Relaxed structures: W3TaS2Se4Te2

In W3TaS2Se4Te2, every W atom was replaced by V or Hf. Each began in the structure of W3TaS2Se4Te2, and the atoms and the lattice relaxed within its symmetry.

W3TaS2Se4Te2 (P3m1), relaxed in r2SCAN+D3(BJ) (VASP):
{"group": "P3m1", "cell": {"a": 3.361, "c": 52.429}, "sites": [["S", "1b", "1/3", "2/3", 0.0215], ["S", "1b", "1/3", "2/3", 0.2039], ["S", "1b", "1/3", "2/3", 0.453], ["S", "1b", "1/3", "2/3", 0.7026], ["Se", "1a", 0, 0, 0.0805], ["Se", "1a", 0, 0, 0.145], ["Se", "1a", 0, 0, 0.3317], ["Se", "1a", 0, 0, 0.3945], ["Se", "1a", 0, 0, 0.5792], ["Se", "1a", 0, 0, 0.6436], ["Se", "1a", 0, 0, 0.8306], ["Se", "1a", 0, 0, 0.8934], ["Ta", "1b", "1/3", "2/3", 0.1127], ["Ta", "1b", "1/3", "2/3", 0.6115], ["Te", "1b", "1/3", "2/3", 0.2679], ["Te", "1b", "1/3", "2/3", 0.517], ["Te", "1b", "1/3", "2/3", 0.7666], ["Te", "1b", "1/3", "2/3", 0.9575], ["W", "1a", 0, 0, 0.2318], ["W", "1a", 0, 0, 0.4808], ["W", "1a", 0, 0, 0.7306], ["W", "1a", 0, 0, 0.9935], ["W", "1b", "1/3", "2/3", 0.3631], ["W", "1b", "1/3", "2/3", 0.862]]}

W3TaS2Se4Te2 (P3m1), relaxed in rev-vdW-DF2 (VASP):
{"group": "P3m1", "cell": {"a": 3.363, "c": 52.414}, "sites": [["S", "1b", "1/3", "2/3", 0.0217], ["S", "1b", "1/3", "2/3", 0.2037], ["S", "1b", "1/3", "2/3", 0.4528], ["S", "1b", "1/3", "2/3", 0.7023], ["Se", "1a", 0, 0, 0.08], ["Se", "1a", 0, 0, 0.1454], ["Se", "1a", 0, 0, 0.3314], ["Se", "1a", 0, 0, 0.3949], ["Se", "1a", 0, 0, 0.5786], ["Se", "1a", 0, 0, 0.6439], ["Se", "1a", 0, 0, 0.8302], ["Se", "1a", 0, 0, 0.8937], ["Ta", "1b", "1/3", "2/3", 0.1127], ["Ta", "1b", "1/3", "2/3", 0.6113], ["Te", "1b", "1/3", "2/3", 0.2684], ["Te", "1b", "1/3", "2/3", 0.5176], ["Te", "1b", "1/3", "2/3", 0.767], ["Te", "1b", "1/3", "2/3", 0.9569], ["W", "1a", 0, 0, 0.2319], ["W", "1a", 0, 0, 0.4809], ["W", "1a", 0, 0, 0.7306], ["W", "1a", 0, 0, 0.9934], ["W", "1b", "1/3", "2/3", 0.3631], ["W", "1b", "1/3", "2/3", 0.862]]}

V3TaS2Se4Te2 (P3m1), spin-polarized, relaxed in rev-vdW-DF2 (VASP):
{"group": "P3m1", "cell": {"a": 3.387, "c": 51.074}, "sites": [["S", "1b", "1/3", "2/3", 0.0202], ["S", "1b", "1/3", "2/3", 0.205], ["S", "1b", "1/3", "2/3", 0.4529], ["S", "1b", "1/3", "2/3", 0.7047], ["Se", "1a", 0, 0, 0.0793], ["Se", "1a", 0, 0, 0.1459], ["Se", "1a", 0, 0, 0.3317], ["Se", "1a", 0, 0, 0.3935], ["Se", "1a", 0, 0, 0.579], ["Se", "1a", 0, 0, 0.6457], ["Se", "1a", 0, 0, 0.8316], ["Se", "1a", 0, 0, 0.8933], ["Ta", "1b", "1/3", "2/3", 0.1126], ["Ta", "1b", "1/3", "2/3", 0.6124], ["Te", "1b", "1/3", "2/3", 0.2674], ["Te", "1b", "1/3", "2/3", 0.5154], ["Te", "1b", "1/3", "2/3", 0.7672], ["Te", "1b", "1/3", "2/3", 0.9578], ["V", "1a", 0, 0, 0.2303], ["V", "1a", 0, 0, 0.4783], ["V", "1a", 0, 0, 0.7301], ["V", "1a", 0, 0, 0.9949], ["V", "1b", "1/3", "2/3", 0.3626], ["V", "1b", "1/3", "2/3", 0.8625]]}

Hf3TaS2Se4Te2 (P3m1), relaxed in rev-vdW-DF2 (VASP):
{"group": "P3m1", "cell": {"a": 3.601, "c": 52.326}, "sites": [["Hf", "1a", 0, 0, 0.2274], ["Hf", "1a", 0, 0, 0.48], ["Hf", "1a", 0, 0, 0.7276], ["Hf", "1a", 0, 0, 0.9977], ["Hf", "1b", "1/3", "2/3", 0.3625], ["Hf", "1b", "1/3", "2/3", 0.8625], ["S", "1b", "1/3", "2/3", 0.0248], ["S", "1b", "1/3", "2/3", 0.2003], ["S", "1b", "1/3", "2/3", 0.4528], ["S", "1b", "1/3", "2/3", 0.7005], ["Se", "1a", 0, 0, 0.0813], ["Se", "1a", 0, 0, 0.1437], ["Se", "1a", 0, 0, 0.3301], ["Se", "1a", 0, 0, 0.3949], ["Se", "1a", 0, 0, 0.582], ["Se", "1a", 0, 0, 0.6444], ["Se", "1a", 0, 0, 0.8301], ["Se", "1a", 0, 0, 0.8949], ["Ta", "1b", "1/3", "2/3", 0.1125], ["Ta", "1b", "1/3", "2/3", 0.6133], ["Te", "1b", "1/3", "2/3", 0.2666], ["Te", "1b", "1/3", "2/3", 0.5192], ["Te", "1b", "1/3", "2/3", 0.7668], ["Te", "1b", "1/3", "2/3", 0.9585]]}

V3TaS2Se4Te2 (P3m1), held on the lattice of W3TaS2Se4Te2, spin-polarized, relaxed in r2SCAN+D3(BJ) (VASP):
{"group": "P3m1", "cell": {"a": 3.361, "c": 52.422}, "sites": [["S", "1b", "1/3", "2/3", 0.02], ["S", "1b", "1/3", "2/3", 0.2052], ["S", "1b", "1/3", "2/3", 0.4534], ["S", "1b", "1/3", "2/3", 0.7046], ["Se", "1a", 0, 0, 0.0802], ["Se", "1a", 0, 0, 0.145], ["Se", "1a", 0, 0, 0.3333], ["Se", "1a", 0, 0, 0.3934], ["Se", "1a", 0, 0, 0.5799], ["Se", "1a", 0, 0, 0.6447], ["Se", "1a", 0, 0, 0.8323], ["Se", "1a", 0, 0, 0.8923], ["Ta", "1b", "1/3", "2/3", 0.1126], ["Ta", "1b", "1/3", "2/3", 0.6124], ["Te", "1b", "1/3", "2/3", 0.2664], ["Te", "1b", "1/3", "2/3", 0.5146], ["Te", "1b", "1/3", "2/3", 0.7658], ["Te", "1b", "1/3", "2/3", 0.9588], ["V", "1a", 0, 0, 0.2305], ["V", "1a", 0, 0, 0.4787], ["V", "1a", 0, 0, 0.73], ["V", "1a", 0, 0, 0.9947], ["V", "1b", "1/3", "2/3", 0.3634], ["V", "1b", "1/3", "2/3", 0.8623]]}

V3TaS2Se4Te2 (P3m1), held on the lattice of W3TaS2Se4Te2, spin-polarized, relaxed in rev-vdW-DF2 (VASP):
{"group": "P3m1", "cell": {"a": 3.363, "c": 52.415}, "sites": [["S", "1b", "1/3", "2/3", 0.0199], ["S", "1b", "1/3", "2/3", 0.2053], ["S", "1b", "1/3", "2/3", 0.4538], ["S", "1b", "1/3", "2/3", 0.7047], ["Se", "1a", 0, 0, 0.0799], ["Se", "1a", 0, 0, 0.1453], ["Se", "1a", 0, 0, 0.3329], ["Se", "1a", 0, 0, 0.3935], ["Se", "1a", 0, 0, 0.5795], ["Se", "1a", 0, 0, 0.6449], ["Se", "1a", 0, 0, 0.8319], ["Se", "1a", 0, 0, 0.8925], ["Ta", "1b", "1/3", "2/3", 0.1126], ["Ta", "1b", "1/3", "2/3", 0.6122], ["Te", "1b", "1/3", "2/3", 0.2667], ["Te", "1b", "1/3", "2/3", 0.5152], ["Te", "1b", "1/3", "2/3", 0.766], ["Te", "1b", "1/3", "2/3", 0.9586], ["V", "1a", 0, 0, 0.2304], ["V", "1a", 0, 0, 0.4789], ["V", "1a", 0, 0, 0.7297], ["V", "1a", 0, 0, 0.9949], ["V", "1b", "1/3", "2/3", 0.3632], ["V", "1b", "1/3", "2/3", 0.8622]]}
